Crystal record: MnFe8Ni3 (Pmmm)

This crystal was built from MnFe8Pd3 (Pmmm; itself made from Fe3Pd by substitution) by replacing Pd by Ni.

How was it computed?
The geometry is from PBEsol (our DFT code, 420 eV cutoff) under symmetry constraints. Values from the hybrid HSE06 (our DFT code) and the machine-learned potential SevenNet-0 follow a separate relaxation.

Computing times, on virtual CPUs of a shared AMD EPYC server
Method | k-points | One run
PBEsol (our DFT code) | 7×7×3 | 69 s on 1 CPU
r2SCAN (our DFT code) | 7×7×3 | 83 s on 1 CPU
MS1 (VASP) | 7×7×3 | not given
HSE06 (our DFT code) | 7×7×3 | 3.1 min on 12 CPUs
SevenNet-0 | n/a | under 1 s on 1 CPU
PBEsol+DMFT (w2dynamics) | 10×10×4 | not given
One run is the wall time to compute the 12-atom cell from scratch, at fixed geometry with those k-points, plus any analysis of its bands, orbitals and charges, which differs between methods. DMFT's k-points and times are for primitive cells, which can have fewer atoms, and one run covers its bands and all the iterations of its loop.

The formation energy's elemental references include antiferromagnetic fcc Mn. HSE06 tends to make a metal's bands too wide and its moments too large, so a GGA is often nearer to measurement. The density of states is a broadened average over interpolated bands, and can be 20% or more from the value at the Fermi level itself. The spins were started parallel, and another order may lie lower.

Where are the atoms?
data_MnFe8Ni3
_symmetry_space_group_name_H-M 'Pmmm'
_symmetry_Int_Tables_number 47
_cell_length_a 3.918
_cell_length_b 3.929
_cell_length_c 8.671
_cell_angle_alpha 90
_cell_angle_beta 90
_cell_angle_gamma 90
loop_
_atom_site_label
_atom_site_fract_x
_atom_site_fract_y
_atom_site_fract_z
Mn1 0.5 0 0.5
Fe1 0.5 0.5 0.3304
Fe2 0 0.5 0.166
Fe3 0.5 0 0.1662
Fe4 0.5 0.5 0
Fe5 0 0.5 0.5
Ni1 0 0 0.3323
Ni2 0 0 0

What does the calculation predict?
Property | PBEsol | HSE06 | SevenNet-0
Formation energy (eV/atom) | 0.066 | n/a | −0.015
Spin moment per atom (μB) | 2.08 | 2.61 | n/a
Volume per atom (Å³) | 11.12 | n/a | 11.63
Bulk modulus (GPa) | 194 | n/a | 186
Density of states within 0.4 eV of E_F (states/eV per atom) | 1.11 | 0.28 | n/a
Shear modulus (GPa) | 76 | n/a | 53

It has no band gap in PBEsol, and the states at the Fermi level are mainly Fe d and Ni d. It has none in HSE06 either. Dynamical mean-field theory (PBEsol+DMFT in w2dynamics; U = 6.6 eV and J = 0.82 eV on Fe d; U = 6 eV and J = 0.76 eV on Mn d; U = 8.5 eV and J = 0.93 eV on Ni d) describes the paramagnet at 600 K. Such results depend on U and J. The paramagnet is a bad metal, in which d electrons of Mn and Fe scatter too strongly to form quasiparticles, so it has no mass enhancement. It has unscreened d moments of up to 3.0 μB.

What is known of its stability?
At 0 K, PBEsol finds no imaginary vibration at the zone centre. In PBEsol it is unstable against its elements.